Relaxed structures: InLiO

One point defect at a time was put into InLiO: Li vacancy; In-on-Li antisite; In interstitial. The perfect cell has 24 atoms. Its lattice was held, and the atoms relaxed.

A neutral Li vacancy in InLiO (P4/mmm), 24-atom cell, relaxed in PBEsol (VASP):
{"group": "I4/mmm", "cell": {"a": 8.437, "c": 8.922}, "sites": [["In", "16n", 0, 0.2467, 0.2557], ["Li", "2a", 0, 0, 0], ["Li", "4c", 0, 0.5, 0], ["Li", "8h", 0.2458, 0.2458, 0], ["O", "8i", 0, 0.2457, 0], ["O", "8j", 0, 0.2679, 0.5]]}

A neutral In interstitial in InLiO (P4/mmm), 24-atom cell, relaxed in PBEsol (VASP):
25
Lattice="0 4.4612 -5.9661 -5.9661 4.4612 0 0 4.4612 5.9661" pbc="T T T"
O -2.828 6.768 -4.066
In -5.856 9.721 -4.148
Li -4.058 6.488 -2.77
O -5.766 11.274 -2.583
Li -1.716 6.863 -2.547
O -5.753 6.93 -2.285
In -2.888 4.34 -1.165
In -0.099 4.455 -1.221
O -2.999 6.599 -1.161
In -3.352 8.661 -0.755
Li -4.842 6.342 -0.713
Li -1.809 6.368 0.294
Li -1.727 2.379 0.425
O -5.891 10.911 0.352
Li -4.052 10.841 0.511
O -5.893 6.984 0.571
In -3.182 4.438 1.716
In -5.572 8.595 1.899
Li -0.4 7.127 1.97
In -2.6 8.827 1.97
O -2.342 6.621 2.093
Li -3.872 6.597 3.369
In -1.337 5.547 3.755
O -2.868 6.545 4.954
In -5.701 8.151 5.146
